Relaxed structures: Sb4Se2STe3

Biaxial strain was applied to Sb4Se2STe3 in the (010) plane. Positive strain is tensile. Indices refer to the conventional cell of the ordered crystal (Cm). The atoms and the rest of the lattice relaxed, so that the only stress is the imposed one.

Sb4Se2STe3 (Cm), +1.5% biaxial strain in the (010) plane, relaxed in PBEsol (VASP):
{"group": "Cm", "cell": {"a": 18.59, "b": 4.14, "c": 7.525, "beta": 98.25}, "sites": [["S", "2a", 0.0721, 0, 0.6589], ["Sb", "2a", 0.2887, 0, 0.0873], ["Sb", "2a", 0.302, 0.5, 0.6345], ["Sb", "2a", 0.3901, 0.5, 0.2879], ["Sb", "2a", 0.3981, 0, 0.8072], ["Se", "2a", 0.2039, 0.5, 0.8574], ["Se", "2a", 0.4889, 0.5, 0.059], ["Te", "2a", 0.0897, 0.5, 0.187], ["Te", "2a", 0.195, 0, 0.3621], ["Te", "2a", 0.4966, 0, 0.5337]]}

Sb4Se2STe3 (Cm), +3% biaxial strain in the (010) plane, relaxed in PBEsol (VASP):
{"group": "Cm", "cell": {"a": 18.865, "b": 4.115, "c": 7.637, "beta": 98.25}, "sites": [["S", "2a", 0.0679, 0, 0.6556], ["Sb", "2a", 0.2894, 0, 0.0853], ["Sb", "2a", 0.3035, 0.5, 0.6364], ["Sb", "2a", 0.3899, 0.5, 0.2876], ["Sb", "2a", 0.3986, 0, 0.807], ["Se", "2a", 0.2078, 0.5, 0.8574], ["Se", "2a", 0.4886, 0.5, 0.0668], ["Te", "2a", 0.0892, 0.5, 0.1912], ["Te", "2a", 0.196, 0, 0.354], ["Te", "2a", 0.4941, 0, 0.5337]]}

Sb4Se2STe3 (Cm), +4.5% biaxial strain in the (010) plane, relaxed in PBEsol (VASP):
{"group": "Cm", "cell": {"a": 19.139, "b": 4.094, "c": 7.748, "beta": 98.25}, "sites": [["S", "2a", 0.4367, 0.5, 0.3465], ["Sb", "2a", 0.1007, 0.5, 0.193], ["Sb", "2a", 0.1103, 0, 0.7126], ["Sb", "2a", 0.1947, 0, 0.3618], ["Sb", "2a", 0.2096, 0.5, 0.9169], ["Se", "2a", 0.0117, 0, 0.9254], ["Se", "2a", 0.2882, 0, 0.1422], ["Te", "2a", 0.0088, 0.5, 0.4665], ["Te", "2a", 0.303, 0.5, 0.6552], ["Te", "2a", 0.4113, 0, 0.8049]]}

Sb4Se2STe3 (Cm), +4.5% biaxial strain in the (010) plane, other dimensions held, relaxed in PBEsol (VASP):
{"group": "Cm", "cell": {"a": 19.139, "b": 4.17, "c": 7.748, "beta": 98.25}, "sites": [["S", "2a", 0.0602, 0, 0.6498], ["Sb", "2a", 0.2912, 0, 0.0849], ["Sb", "2a", 0.3063, 0.5, 0.6401], ["Sb", "2a", 0.3896, 0.5, 0.2856], ["Sb", "2a", 0.3992, 0, 0.8067], ["Se", "2a", 0.2138, 0.5, 0.8603], ["Se", "2a", 0.4889, 0.5, 0.0753], ["Te", "2a", 0.0887, 0.5, 0.1955], ["Te", "2a", 0.1963, 0, 0.3435], ["Te", "2a", 0.4908, 0, 0.5333]]}
